Relaxed structures: Ba2ZrPbO6

In Ba2ZrPbO6, every Ba atom was replaced by Ca, Sr or Sn. Each began in the structure of Ba2ZrPbO6, and the atoms and the lattice relaxed within its symmetry.

Ba2ZrPbO6 (P4/mmm), relaxed in PBE (GPAW):
{"group": "P4/mmm", "cell": {"a": 6.033, "c": 4.288}, "sites": [["Ba", "2f", 0, 0.5, 0], ["O", "1a", 0, 0, 0], ["O", "1c", 0.5, 0.5, 0], ["O", "4k", 0.2444, 0.2444, 0.5], ["Pb", "1d", 0.5, 0.5, 0.5], ["Zr", "1b", 0, 0, 0.5]]}

Ca2ZrPbO6 (P4/mmm), unstable to distortion according to a learned potential, relaxed in PBE (GPAW):
{"group": "P4/mmm", "cell": {"a": 5.892, "c": 4.191}, "sites": [["Ca", "2f", 0, 0.5, 0], ["O", "1a", 0, 0, 0], ["O", "1c", 0.5, 0.5, 0], ["O", "4k", 0.2458, 0.2458, 0.5], ["Pb", "1d", 0.5, 0.5, 0.5], ["Zr", "1b", 0, 0, 0.5]]}

Sr2ZrPbO6 (P4/mmm), unstable to distortion according to a learned potential, relaxed in PBE (GPAW):
{"group": "P4/mmm", "cell": {"a": 5.946, "c": 4.228}, "sites": [["O", "1a", 0, 0, 0], ["O", "1c", 0.5, 0.5, 0], ["O", "4k", 0.2453, 0.2453, 0.5], ["Pb", "1d", 0.5, 0.5, 0.5], ["Sr", "2f", 0, 0.5, 0], ["Zr", "1b", 0, 0, 0.5]]}

Sr2ZrPbO6 (P4/mmm), held on the lattice of Ba2ZrPbO6, relaxed in PBE (GPAW):
{"group": "P4/mmm", "cell": {"a": 6.035, "c": 4.289}, "sites": [["O", "1a", 0, 0, 0], ["O", "1c", 0.5, 0.5, 0], ["O", "4k", 0.2447, 0.2447, 0.5], ["Pb", "1d", 0.5, 0.5, 0.5], ["Sr", "2f", 0, 0.5, 0], ["Zr", "1b", 0, 0, 0.5]]}
